Crystal record: Zr4Ir7Co (C2/m)

This crystal was derived from Sc4Ir7Co (C2/m; itself made from ScIr2 by substitution) by replacing Sc by Zr.

Method
PBEsol: plane-wave DFT, gave the structure
PET-OMat-S: machine-learned potential, relaxed for itself

Computing times, on virtual CPUs of a shared Intel Xeon (Granite Rapids) server
Method | k-points | One run
PBEsol | 7×7×4 | 3 min on 1 CPU
r2SCAN | 7×7×4 | 5.2 min on 1 CPU
PET-OMat-S | n/a | under 1 s on 1 CPU
One run is the wall time to compute the 12-atom cell from scratch, at fixed geometry with those k-points, plus any analysis of its bands, orbitals and charges, which differs between methods.

A machine-learned potential finds that this structure, once disturbed, distorts and gains at least 33 meV per atom. The density of states is a broadened average over interpolated bands, and can be 20% or more from the value at the Fermi level itself. The properties listed below are for a state with no moment on Co.

Structure
The crystal is monoclinic (C2/m). Its primitive cell in POSCAR format:
Zr4Ir7Co
1.0
-1.5225 -2.5996 -4.134
-1.5225 2.5996 -4.134
8.9936 0 -0.0065
Zr Co Ir
4 1 7
Direct
0.9383 0.9383 0.8116
0.561 0.561 0.6862
0.439 0.439 0.3138
0.0617 0.0617 0.1884
0 0 0.5
0 0.5 0
0.5 0 0
0.24 0.24 0.7459
0.5 0.5 0
0.5 0 0.5
0 0.5 0.5
0.76 0.76 0.2541

Stability
At 0 K, PET-OMat-S finds it unstable, with imaginary vibration at the zone centre (down to 80i cm⁻¹).

Properties
Formation energy (eV/atom): PBEsol gives −0.662, PET-OMat-S gives −0.669
Volume per atom (Å³): PBEsol gives 16.11, PET-OMat-S gives 16.63
Bulk modulus (GPa): PET-OMat-S gives 231
Density of states within 0.4 eV of E_F (states/eV per atom): PBEsol gives 1.00

It has no band gap in PBEsol, and the states at the Fermi level are mainly Ir d and Zr d.